Monoclinic UHf2O6 from first principles

UHf2O6 was modelled from UTi2O6 (C2/m) by replacing Ti by Hf.

PBEsol: plane-wave DFT (VASP), gave the structure
MACE-MPA-0: machine-learned potential, relaxed for itself
r2SCAN: meta-GGA DFT (VASP), relaxed for itself

Computing times, on virtual CPUs of a shared Intel Xeon server
Method | k-points | One run
PBEsol (VASP) | 9×9×5 | 3.8 min on 16 CPUs
r2SCAN (VASP) | 9×9×5 | 8.9 min on 16 CPUs
OFR2 (VASP) | 9×9×5 | 4.1 min on 12 CPUs
HSE06 (VASP) | 5×5×3 | 72 min on 16 CPUs
MACE-MPA-0 | n/a | under 1 s on 1 CPU
One run is the wall time to compute the 9-atom cell from scratch, at fixed geometry with those k-points, plus any analysis of its bands, orbitals and charges, which differs between methods.

In compounds of U, Np and Pu the orbital moment opposes the spin and is usually the larger, so a spin moment doesn't compare with a measured moment. Spin-orbit coupling is strong in a 5f shell, and a method leaves it out unless its name or settings say otherwise. Spin-orbit coupling splits 5f bands by about 1 eV, so the gaps, masses and densities of states of a method without it are rough. PBEsol: Without a Hubbard U, the 5f levels lie too near the Fermi level, and PBEsol's volumes for magnetic 5f compounds are typically 4 to 5% below the measured ones. r2SCAN: A partly filled 5f shell can settle in one of several states, which need not be the lowest, nor the same in every cell. The spins were started parallel, and another order may lie lower.

Monoclinic, C2/m (No. 12), with a = 10.532 Å, b = 3.870 Å, c = 7.036 Å, β = 120.0°
O 4i (0.0204, 0, 0.698), 4i (0.2678, 0, 0.394), 4i (0.6395, 0, 0.088)
Hf 4i (0.1782, 0, 0.617)
U 2a (0, 0, 0)

Property | Method and value
Band gap (eV) | r2SCAN gives 1.05
Formation energy (eV/atom) | PBEsol gives −3.439, r2SCAN gives −3.812
Spin moment per atom (μB) | PBEsol gives 0.22, r2SCAN gives 0.22
Volume per atom (Å³) | PBEsol gives 13.80, MACE-MPA-0 gives 14.44, r2SCAN gives 14.01

OFR2 typically makes a semiconductor's gap 1.0 eV too narrow. OFR2 in the program VASP disagrees on the band gap, giving 0.57 eV.

At 0 K, MACE-MPA-0 finds no imaginary vibration in a supercell of 72 atoms.